Relaxed structures: FeCo6Pt7

The amount of Pb in FeCo6Pt7 was varied, by putting it in place of one Pt atom (site 3 of 4) in cells of 28 and 14 atoms. In each cell the atoms and the lattice relaxed.

FeCo6Pt7 (P4/mmm), spin-polarized, relaxed in r2SCAN:
{"group": "P4/mmm", "cell": {"a": 2.685, "c": 26.102}, "sites": [["Co", "2g", 0, 0, 0.1439], ["Co", "2g", 0, 0, 0.2864], ["Co", "2g", 0, 0, 0.4288], ["Fe", "1a", 0, 0, 0], ["Pt", "1d", 0.5, 0.5, 0.5], ["Pt", "2h", 0.5, 0.5, 0.0728], ["Pt", "2h", 0.5, 0.5, 0.2154], ["Pt", "2h", 0.5, 0.5, 0.3576]]}

Pb substituting for Pt (site 3 of 4) in FeCo6Pt7 (P4/mmm), 7.14% Pb, spin-polarized, relaxed in PBE:
28
Lattice="2.7135 -2.7135 0 2.7135 2.7135 0 -2.7135 0 26.357" pbc="T T T"
Pt 1.357 -1.357 1.845
Pt 1.357 1.357 1.842
Co 0 0 3.692
Co 2.714 0 3.692
Pt 1.357 -1.357 5.559
Pt 1.357 1.357 5.559
Co 0 0 7.365
Co 2.714 0 7.365
Pt 1.357 -1.357 9.43
Pb 1.357 1.357 9.427
Co 0 0 11.493
Co 2.714 0 11.493
Pt 1.357 -1.357 13.298
Pt 1.357 1.357 13.298
Co 0 0 15.162
Co 2.714 0 15.162
Pt 1.357 -1.357 17.003
Pt 1.357 1.357 17.007
Co 0 0 18.855
Co 2.714 0 18.855
Pt 1.357 -1.357 20.706
Pt 1.357 1.357 20.705
Co 0 0 22.557
Co 2.714 0 22.557
Pt 1.357 -1.357 24.411
Pt 1.357 1.357 24.409
Fe 0 0 26.305
Fe 2.714 0 26.305

Pb substituting for Pt (site 3 of 4) in FeCo6Pt7 (P4/mmm), 14.3% Pb, spin-polarized, relaxed in PBE:
14
Lattice="-2.7697 0 0 0 -2.7697 0 0 0 26.0931" pbc="T T T"
Pt -1.385 -1.385 1.755
Co 0 0 3.557
Pt -1.385 -1.385 5.379
Co 0 0 7.134
Pb -1.385 -1.385 9.333
Co 0 0 11.54
Pt -1.385 -1.385 13.292
Co 0 0 15.113
Pt -1.385 -1.385 16.908
Co 0 0 18.713
Pt -1.385 -1.385 20.52
Co 0 0 22.327
Pt -1.385 -1.385 24.137
Fe 0 0 25.992

Pb substituting for Pt (site 3 of 4) in FeCo6Pt7 (P4/mmm), 14.3% Pb, spin-polarized, relaxed in r2SCAN:
14
Lattice="-2.7549 0 0 0 -2.7549 0 0 0 26.1229" pbc="T T T"
Pt -1.377 -1.377 1.749
Co 0 0 3.542
Pt -1.377 -1.377 5.354
Co 0 0 7.116
Pb -1.377 -1.377 9.288
Co 0 0 11.584
Pt -1.377 -1.377 13.325
Co 0 0 15.164
Pt -1.377 -1.377 16.952
Co 0 0 18.755
Pt -1.377 -1.377 20.553
Co 0 0 22.365
Pt -1.377 -1.377 24.16
Fe 0 0 26.016
